Relaxed structures: MgTi5

One point defect at a time was put into MgTi5: Ti-on-Mg antisite; Ti vacancy (site 2 of 3); Ti vacancy (site 3 of 3). The perfect cell has 24 atoms. Its lattice was held, and the atoms relaxed.

MgTi5 (P-6m2), relaxed in r2SCAN:
{"group": "P-6m2", "cell": {"a": 2.955, "c": 14.293}, "sites": [["Mg", "1a", 0, 0, 0], ["Ti", "1d", "1/3", "2/3", 0.5], ["Ti", "2g", 0, 0, 0.3365], ["Ti", "2h", "1/3", "2/3", 0.1812]]}

MgTi5 (P-6m2), relaxed in PBEsol:
{"group": "P-6m2", "cell": {"a": 2.922, "c": 14.171}, "sites": [["Mg", "1a", 0, 0, 0], ["Ti", "1d", "1/3", "2/3", 0.5], ["Ti", "2g", 0, 0, 0.3374], ["Ti", "2h", "1/3", "2/3", 0.1816]]}

A neutral Ti-on-Mg antisite in MgTi5 (P-6m2), 24-atom cell, relaxed in r2SCAN (doubtful: the cell, or its vacuum, may be too small for this result):
{"group": "P-6m2", "cell": {"a": 5.91, "c": 14.293}, "sites": [["Mg", "3j", 0.1629, 0.3259, 0], ["Ti", "1d", "1/3", "2/3", 0.5], ["Ti", "1e", "2/3", "1/3", 0], ["Ti", "2h", "1/3", "2/3", 0.1758], ["Ti", "2i", "2/3", "1/3", 0.3393], ["Ti", "3k", 0.3289, 0.1644, 0.5], ["Ti", "6n", 0.1672, 0.3343, 0.333], ["Ti", "6n", 0.3494, 0.1747, 0.1775]]}

A neutral Ti-on-Mg antisite in MgTi5 (P-6m2), 24-atom cell, relaxed in PBEsol (doubtful: the cell, or its vacuum, may be too small for this result):
{"group": "P-6m2", "cell": {"a": 5.843, "c": 14.171}, "sites": [["Mg", "3j", 0.1633, 0.3267, 0], ["Ti", "1d", "1/3", "2/3", 0.5], ["Ti", "1e", "2/3", "1/3", 0], ["Ti", "2h", "1/3", "2/3", 0.1762], ["Ti", "2i", "2/3", "1/3", 0.3402], ["Ti", "3k", 0.3283, 0.1642, 0.5], ["Ti", "6n", 0.1671, 0.3342, 0.3339], ["Ti", "6n", 0.3497, 0.1748, 0.1777]]}

A neutral Ti vacancy (site 2 of 3) in MgTi5 (P-6m2), 24-atom cell, relaxed in r2SCAN (doubtful: the cell, or its vacuum, may be too small for this result):
{"group": "P3m1", "cell": {"a": 5.91, "c": 14.293}, "sites": [["Mg", "1a", 0, 0, 0.0062], ["Mg", "3d", 0.0016, 0.5008, 0.0015], ["Ti", "1a", 0, 0, 0.6538], ["Ti", "1c", "2/3", "1/3", 0.1799], ["Ti", "1c", "2/3", "1/3", 0.5012], ["Ti", "1c", "2/3", "1/3", 0.8174], ["Ti", "3d", 0.0037, 0.5018, 0.6617], ["Ti", "3d", 0.1633, 0.3265, 0.1894], ["Ti", "3d", 0.1641, 0.3281, 0.8168], ["Ti", "3d", 0.1656, 0.3312, 0.4938], ["Ti", "3d", 0.5098, 0.0197, 0.3383]]}

A neutral Ti vacancy (site 2 of 3) in MgTi5 (P-6m2), 24-atom cell, relaxed in PBEsol (doubtful: the cell, or its vacuum, may be too small for this result):
{"group": "P3m1", "cell": {"a": 5.843, "c": 14.171}, "sites": [["Mg", "1a", 0, 0, 0.0061], ["Mg", "3d", 0.0017, 0.5009, 0.0015], ["Ti", "1a", 0, 0, 0.6528], ["Ti", "1c", "2/3", "1/3", 0.1797], ["Ti", "1c", "2/3", "1/3", 0.5015], ["Ti", "1c", "2/3", "1/3", 0.8177], ["Ti", "3d", 0.0033, 0.5017, 0.6612], ["Ti", "3d", 0.1636, 0.3271, 0.1896], ["Ti", "3d", 0.164, 0.328, 0.8168], ["Ti", "3d", 0.166, 0.332, 0.494], ["Ti", "3d", 0.51, 0.0199, 0.3386]]}

A neutral Ti vacancy (site 3 of 3) in MgTi5 (P-6m2), 24-atom cell, relaxed in r2SCAN (doubtful: the cell, or its vacuum, may be too small for this result):
23
Lattice="5.9099 0 0 -2.9549 5.1181 0 0 0 14.2934" pbc="T T T"
Mg 4.36 2.659 0.004
Mg -0.01 5.093 0.044
Mg 2.82 5.093 0.043
Ti 1.404 0.461 2.589
Ti 4.359 1.246 2.602
Ti 1.408 3.72 2.641
Ti 1.405 2.322 4.816
Ti 0.052 5.098 4.776
Ti 2.758 5.098 4.776
Ti -1.55 2.689 4.858
Ti -0.094 1.697 7.104
Ti 2.904 1.697 7.104
Ti 1.405 4.197 7.139
Ti -1.55 4.313 7.087
Ti 1.405 2.524 9.483
Ti 4.36 2.584 9.507
Ti -0.06 5.102 9.476
Ti 2.869 5.102 9.477
Ti -0.089 1.697 11.695
Ti 2.898 1.697 11.696
Ti 1.404 4.239 11.708
Ti -1.55 4.309 11.723
Mg 1.405 2.415 14.255

A neutral Ti vacancy (site 3 of 3) in MgTi5 (P-6m2), 24-atom cell, relaxed in PBEsol (doubtful: the cell, or its vacuum, may be too small for this result):
23
Lattice="5.8433 0 0 -2.9216 5.0604 0 0 0 14.1709" pbc="T T T"
Mg 4.309 2.612 0.003
Mg -0.015 5.026 0.054
Mg 2.791 5.027 0.053
Ti 1.388 0.431 2.603
Ti 4.311 1.235 2.595
Ti 1.392 3.691 2.646
Ti -1.531 2.718 4.748
Ti 2.978 0.005 4.756
Ti 5.645 0.005 4.756
Ti 1.39 2.317 4.772
Ti -0.103 1.683 7.047
Ti 2.883 1.683 7.046
Ti -1.532 4.257 7.033
Ti 1.39 4.142 7.096
Ti 1.389 2.478 9.386
Ti 4.31 2.548 9.389
Ti -0.058 5.039 9.375
Ti 2.835 5.039 9.375
Ti -0.091 1.666 11.59
Ti 2.868 1.666 11.59
Ti -1.533 4.247 11.607
Ti 1.388 4.183 11.603
Mg 1.388 2.387 14.153
